Crystal record: CsKNa2Te2 (P4mm)

This crystal was built from CsKNa2S2 (P4mm) by replacing S by Te.

Structure relaxed by r2SCAN in the program VASP. Also run on that structure: the hybrid HSE06 (VASP).

Computing times, on virtual CPUs of a shared Intel Xeon server
Method | k-points | One run
r2SCAN (VASP) | 5×5×3 | 1.9 min on 1 CPU
mBJ (VASP) | 5×5×3 | 1.9 min on 1 CPU
MGGAC (VASP) | 5×5×3 | 2.5 min on 1 CPU
r2SCAN0 (VASP) | 3×3×2 | 2.2 min on 2 CPUs
HSE06 (VASP) | 3×3×2 | 2.5 min on 2 CPUs
One run is the wall time to compute the 6-atom cell from scratch, at fixed geometry with those k-points, plus any analysis of its bands, orbitals and charges, which differs between methods.

Spin-orbit coupling is left out of the properties listed below, though the crystal holds Te. For the thermal conductivity, force constants were fitted to randomly displaced supercells, with k-meshes of their own, for the phonons' Boltzmann equation with three-phonon, four-phonon and isotope scattering. The crystal is perfect, ordered and at its 0 K volume, and conduction and scattering by electrons are left out. With r2SCAN or PBEsol, half of about 90 measured crystals came within a fifth and nine in ten within a factor of 2, not counting the softest and most anharmonic, for which no value is given. Heat that tunnels between modes is added, by Wigner's formula. Where no program gave Born charges under r2SCAN, PBEsol's were used, which in eleven tests changed a value by up to 4%. Where vibrations are sensitive to thermal motion, as here, PBEsol has typically come out a sixth too low. A random alloy can conduct several times less than an ordered one, and tens of times less if its masses differ widely. A learned potential lacks long-range dipole forces, and is typically 10 to 25% from DFT.

data_CsKNa2Te2
_symmetry_space_group_name_H-M 'P4mm'
_symmetry_Int_Tables_number 99
_cell_length_a 5.198
_cell_length_b 5.198
_cell_length_c 8.466
_cell_angle_alpha 90
_cell_angle_beta 90
_cell_angle_gamma 90
loop_
_atom_site_label
_atom_site_fract_x
_atom_site_fract_y
_atom_site_fract_z
Na1 0 0.5 0.6428
Te1 0 0 0.4334
Te2 0.5 0.5 0.8514
K1 0.5 0.5 0.3022
Cs1 0 0 0.9906

Property | Method and value
Band gap (eV) | r2SCAN gives 2.46, HSE06 gives 2.68
Formation energy (eV/atom) | r2SCAN gives −1.210
Volume per atom (Å³) | r2SCAN gives 38.13
Mean lattice thermal conductivity at 300 K (W/(m K)) | r2SCAN gives 0.659

In r2SCAN the gap is indirect; the valence edge is mainly Te p; the conduction edge is mainly Te s and Na s. The machine-learned potential PET-OMAD-S+D3(BJ) disagrees on the mean lattice thermal conductivity at 300 K, giving 1.057 W/(m K). r2SCAN0 typically makes a semiconductor's gap 0.7 eV too wide. The hybrid r2SCAN0 in the program VASP disagrees on the band gap, giving 3.64 eV.

At 0 K, PBEsol in the program VASP finds no imaginary vibration at the zone centre.